Relaxed structures: SnS

A uniaxial stress strained SnS along [001]. Positive strain is tensile. The atoms and the rest of the lattice relaxed, so that the only stress is the imposed one.

SnS (Pnma), relaxed in optPBE-vdW (VASP):
{"group": "Pnma", "cell": {"a": 11.614, "b": 4.05, "c": 4.464}, "sites": [["S", "4c", 0.1508, 0.75, 0.5245], ["Sn", "4c", 0.1232, 0.25, 0.1293]]}

SnS (Pnma), -2% uniaxial strain along [001], relaxed in r2SCAN (our DFT code):
{"group": "Pnma", "cell": {"a": 11.449, "b": 3.985, "c": 4.459}, "sites": [["S", "4c", 0.1529, 0.75, 0.51], ["Sn", "4c", 0.1221, 0.25, 0.1259]]}

SnS (Pnma), -2% uniaxial strain along [001], relaxed in PBEsol (our DFT code) (doubtful: it relaxed to a cell whose proportions differ from the given one's by over 8%):
{"group": "Pnma", "cell": {"a": 11.216, "b": 4.018, "c": 4.139}, "sites": [["S", "4c", 0.148, 0.75, 0.5208], ["Sn", "4c", 0.1202, 0.25, 0.0941]]}

SnS (Pnma), -2% uniaxial strain along [001], relaxed in optPBE-vdW (VASP):
{"group": "Pnma", "cell": {"a": 11.662, "b": 4.082, "c": 4.375}, "sites": [["S", "4c", 0.151, 0.75, 0.5233], ["Sn", "4c", 0.1238, 0.25, 0.1196]]}

SnS (Pnma), -1% uniaxial strain along [001], relaxed in r2SCAN (our DFT code):
{"group": "Pnma", "cell": {"a": 11.419, "b": 3.97, "c": 4.505}, "sites": [["S", "4c", 0.1527, 0.75, 0.5104], ["Sn", "4c", 0.1218, 0.25, 0.1299]]}

SnS (Pnma), -1% uniaxial strain along [001], relaxed in optPBE-vdW (VASP):
{"group": "Pnma", "cell": {"a": 11.639, "b": 4.066, "c": 4.42}, "sites": [["S", "4c", 0.1509, 0.75, 0.5241], ["Sn", "4c", 0.1236, 0.25, 0.1247]]}

SnS (Pnma), +1% uniaxial strain along [001], relaxed in r2SCAN (our DFT code):
{"group": "Pnma", "cell": {"a": 11.36, "b": 3.943, "c": 4.596}, "sites": [["S", "4c", 0.1524, 0.75, 0.5112], ["Sn", "4c", 0.1212, 0.25, 0.1378]]}

SnS (Pnma), +1% uniaxial strain along [001], relaxed in PBEsol (our DFT code) (doubtful: it relaxed to a cell whose proportions differ from the given one's by over 8%):
{"group": "Pnma", "cell": {"a": 11.128, "b": 3.974, "c": 4.266}, "sites": [["S", "4c", 0.1472, 0.75, 0.5236], ["Sn", "4c", 0.1189, 0.25, 0.1124]]}

SnS (Pnma), +1% uniaxial strain along [001], relaxed in optPBE-vdW (VASP):
{"group": "Pnma", "cell": {"a": 11.587, "b": 4.035, "c": 4.509}, "sites": [["S", "4c", 0.1507, 0.75, 0.5246], ["Sn", "4c", 0.1228, 0.25, 0.1334]]}

SnS (Pnma), +2% uniaxial strain along [001], relaxed in r2SCAN (our DFT code):
{"group": "Pnma", "cell": {"a": 11.333, "b": 3.93, "c": 4.641}, "sites": [["S", "4c", 0.1523, 0.75, 0.5116], ["Sn", "4c", 0.1209, 0.25, 0.1415]]}

SnS (Pnma), +2% uniaxial strain along [001], relaxed in optPBE-vdW (VASP):
{"group": "Pnma", "cell": {"a": 11.561, "b": 4.02, "c": 4.554}, "sites": [["S", "4c", 0.1506, 0.75, 0.5252], ["Sn", "4c", 0.1225, 0.25, 0.138]]}

SnS (Pnma), +2% uniaxial strain along [001], other dimensions held, relaxed in r2SCAN (our DFT code):
{"group": "Pnma", "cell": {"a": 11.393, "b": 3.957, "c": 4.641}, "sites": [["S", "4c", 0.1529, 0.75, 0.5093], ["Sn", "4c", 0.1218, 0.25, 0.1402]]}

SnS (Pnma), +2% uniaxial strain along [001], other dimensions held, relaxed in PBEsol (our DFT code) (doubtful: it relaxed to a cell whose proportions differ from the given one's by over 8%):
{"group": "Pnma", "cell": {"a": 11.157, "b": 3.988, "c": 4.308}, "sites": [["S", "4c", 0.1476, 0.75, 0.5226], ["Sn", "4c", 0.1192, 0.25, 0.1171]]}

SnS (Pnma), +2% uniaxial strain along [001], other dimensions held, relaxed in optPBE-vdW (VASP):
{"group": "Pnma", "cell": {"a": 11.613, "b": 4.05, "c": 4.554}, "sites": [["S", "4c", 0.1511, 0.75, 0.5228], ["Sn", "4c", 0.1233, 0.25, 0.1367]]}
